HfRuCuSi2 (I-4m2)

HfRuCuSi2 was built from ScRhCuSi2 (I-4m2) by replacing Sc by Hf, then replacing Rh by Ru.

The geometry is from r2SCAN (our DFT code, 500 eV cutoff) under symmetry constraints. Values from the hybrid HSE06 (our DFT code), PBEsol (our DFT code) and the machine-learned potential MACE-MPA-0 follow a separate relaxation.

Computing times, on virtual CPUs of a shared Intel Xeon server
Method | k-points | One run
r2SCAN (our DFT code) | 10×10×10 | 1.8 min on 1 CPU
PBEsol (our DFT code) | 10×10×10 | 70 s on 1 CPU
r2SCAN+rVV10 (our DFT code) | 10×10×10 | 79 s on 1 CPU
TM (VASP) | 10×10×10 | not given
HSE06 (our DFT code) | 8×8×8 | 1.9 min on 4 CPUs
MACE-MPA-0 | n/a | under 1 s on 1 CPU
One run is the wall time to compute the 5-atom cell from scratch, at fixed geometry with those k-points, plus any analysis of its bands, orbitals and charges, which differs between methods.

HSE06 tends to make a metal's bands too wide and its moments too large, so a GGA is often nearer to measurement. The density of states is a broadened average over interpolated bands, and can be 20% or more from the value at the Fermi level itself.

The crystal is tetragonal (I-4m2). Its primitive cell in extended XYZ format, in Å:
5
Lattice="3.7451 0 0 0 3.7451 0 1.8726 -1.8726 5.1723" pbc="T T T"
Si 3.745 0 4.024
Si 1.873 1.873 1.148
Hf 0 0 0
Cu 3.745 1.873 2.586
Ru 1.873 0 2.586

Property | r2SCAN | HSE06 | PBEsol | MACE-MPA-0
Formation energy (eV/atom) | −0.564 | −0.603 | −0.586 | −0.558
Volume per atom (Å³) | 14.51 | 14.51 | 14.35 | 14.76
Bulk modulus (GPa) | n/a | n/a | 190 | 185
Density of states at E_F (states/eV per atom) | 0.63 | 0.53 | 0.65 | n/a
Shear modulus (GPa) | n/a | n/a | 70 | 67
Debye temperature from elasticity (K) | n/a | n/a | 379 | 373
Highest phonon at Γ (cm⁻¹) | 531 | n/a | 532 | 468

It has no band gap in r2SCAN, and the states at the Fermi level are mainly Hf d and Ru d. It has none in HSE06 either.

At 0 K, r2SCAN finds no imaginary vibration at the zone centre.